Relaxed structures: SrAl2Si2

In SrAl2Si2, every Sr atom was replaced by Ca or Y. Each began in the structure of SrAl2Si2, and the atoms and the lattice relaxed within its symmetry.

SrAl2Si2 (P-3m1), relaxed in LDA (VASP):
{"group": "P-3m1", "cell": {"a": 4.153, "c": 7.249}, "sites": [["Al", "2d", "1/3", "2/3", 0.6274], ["Si", "2d", "1/3", "2/3", 0.2727], ["Sr", "1a", 0, 0, 0]]}

CaAl2Si2 (P-3m1), relaxed in PBEsol (Quantum ESPRESSO):
{"group": "P-3m1", "cell": {"a": 4.127, "c": 6.971}, "sites": [["Al", "2d", "1/3", "2/3", 0.6313], ["Ca", "1a", 0, 0, 0], ["Si", "2d", "1/3", "2/3", 0.2607]]}

CaAl2Si2 (P-3m1), relaxed in LDA (VASP):
{"group": "P-3m1", "cell": {"a": 4.105, "c": 6.885}, "sites": [["Al", "2d", "1/3", "2/3", 0.6324], ["Ca", "1a", 0, 0, 0], ["Si", "2d", "1/3", "2/3", 0.2588]]}

YAl2Si2 (P-3m1), relaxed in LDA (VASP):
{"group": "P-3m1", "cell": {"a": 4.15, "c": 6.454}, "sites": [["Al", "2d", "1/3", "2/3", 0.6458], ["Si", "2d", "1/3", "2/3", 0.257], ["Y", "1a", 0, 0, 0]]}

CaAl2Si2 (P-3m1), held on the lattice of SrAl2Si2, relaxed in PBEsol (Quantum ESPRESSO):
{"group": "P-3m1", "cell": {"a": 4.173, "c": 7.32}, "sites": [["Al", "2d", "1/3", "2/3", 0.6277], ["Ca", "1a", 0, 0, 0], ["Si", "2d", "1/3", "2/3", 0.2675]]}

CaAl2Si2 (P-3m1), held on the lattice of SrAl2Si2, relaxed in LDA (VASP):
{"group": "P-3m1", "cell": {"a": 4.153, "c": 7.25}, "sites": [["Al", "2d", "1/3", "2/3", 0.6286], ["Ca", "1a", 0, 0, 0], ["Si", "2d", "1/3", "2/3", 0.266]]}
